Monoclinic B3N2Sb from first principles

B3N2Sb was derived from B3N2P (C2/m; itself made from BN by substitution) by replacing P by Sb.

We optimised the atoms and lattice with plane-wave rev-vdW-DF2 in VASP, keeping the symmetry.

Computing times, on virtual CPUs of a shared server
Method | k-points | One run
rev-vdW-DF2 (VASP) | 12×12×12 | 3.2 min on 8 CPUs
r2SCAN+rVV10 (VASP) | 12×12×12 | 5 min on 16 CPUs
One run is the wall time to compute the 12-atom cell from scratch, at fixed geometry with those k-points, plus any analysis of its bands, orbitals and charges, which differs between methods.

An atom moved by 0.9 Å as the cell relaxed, so its bonds may not be those that it was built with. The cell's proportions changed by 28% as it relaxed. A machine-learned potential finds that this structure, once disturbed, distorts and gains at least 91 meV per atom. The density of states is a broadened average over interpolated bands, and can be 20% or more from the value at the Fermi level itself.

The crystal is monoclinic (C2/m). Its primitive cell in extended XYZ format, in Å:
12
Lattice="0 -2.6511 0 -8.0713 1.3256 0.5665 -2.2382 1.3256 -6.2623" pbc="T T T"
B -2.273 0 -4.718
B -1.948 0 -0.767
B -8.362 0 -4.929
B -8.036 0 -0.978
B -4.333 1.326 -5.281
B -5.977 -1.326 -0.415
N -1.371 -1.326 -1.232
N -8.938 1.326 -4.463
N -7.315 1.326 -1.017
N -2.994 -1.326 -4.679
Sb -5.99 0 -4.043
Sb -4.32 0 -1.653

Property | rev-vdW-DF2
Formation energy (eV/atom) | −0.332
Volume per atom (Å³) | 11.45
Density of states within 0.4 eV of E_F (states/eV per atom) | 0.10

It has no band gap in rev-vdW-DF2, and the states at the Fermi level are mainly Sb p and B p. Local-orbital LDA in the program SIESTA disagrees on the formation energy, giving −0.604 eV/atom.